Tetragonal Ta5Pt2 from first principles

This crystal was built from Ta5Pd2 (I4/mmm) by replacing Pd by Pt.

Method
We optimised the atoms and lattice with plane-wave r2SCAN in our DFT code, keeping the symmetry. For comparison we relaxed it with the hybrid HSE06 (our DFT code), PBEsol (our DFT code) and the machine-learned potential SevenNet-0.

Computing times, on virtual CPUs of a shared AMD EPYC server
Method | k-points | One run
r2SCAN (our DFT code) | 11×11×11 | 2 min on 1 CPU
r2SCAN (VASP) | 11×11×11 | not given
PBEsol (our DFT code) | 11×11×11 | 61 s on 1 CPU
r2SCAN+rVV10 (our DFT code) | 11×11×11 | 61 s on 1 CPU
HISS (our DFT code) | 9×9×9 | 46 s on 12 CPUs
HSE06 (our DFT code) | 9×9×9 | 46 s on 12 CPUs
SevenNet-0 | n/a | under 1 s on 1 CPU
One run is the wall time to compute the 7-atom cell from scratch, at fixed geometry with those k-points, plus any analysis of its bands, orbitals and charges, which differs between methods.

HSE06 tends to make a metal's bands too wide and its moments too large, so a GGA is often nearer to measurement. The density of states is a broadened average over interpolated bands, and can be 20% or more from the value at the Fermi level itself.

Properties
Property | r2SCAN | HSE06 | PBEsol | SevenNet-0
Formation energy (eV/atom) | −0.392 | −0.456 | −0.357 | −0.339
Volume per atom (Å³) | 17.30 | 17.30 | 16.96 | 17.46
Bulk modulus (GPa) | n/a | n/a | 230 | n/a
Density of states at E_F (states/eV per atom) | 0.81 | 0.64 | 0.84 | n/a
Shear modulus (GPa) | n/a | n/a | 78 | n/a
Debye temperature from elasticity (K) | n/a | n/a | 271 | n/a
Highest phonon at Γ (cm⁻¹) | 176 | 179 | 175 | 143

It has no band gap in r2SCAN, and the states at the Fermi level are mainly Ta d. It has none in HISS or HSE06 either. The force field EAM disagrees on the shear modulus, giving 56 GPa.

Stability
At 0 K, r2SCAN finds no imaginary vibration at the zone centre, though SevenNet-0 finds almost no stiffness against one strain.

Structure
The crystal is tetragonal (I4/mmm). Its primitive cell in extended XYZ format, in Å:
7
Lattice="0 -3.3527 0 -3.3527 0 0 1.6763 -1.6763 -10.7712" pbc="T T T"
Pt -1.676 -1.676 -4.564
Pt 0 -3.353 -6.207
Ta 0 0 0
Ta -1.676 -1.676 -7.493
Ta 0 -3.353 -3.278
Ta -1.676 -1.676 -1.564
Ta 0 -3.353 -9.207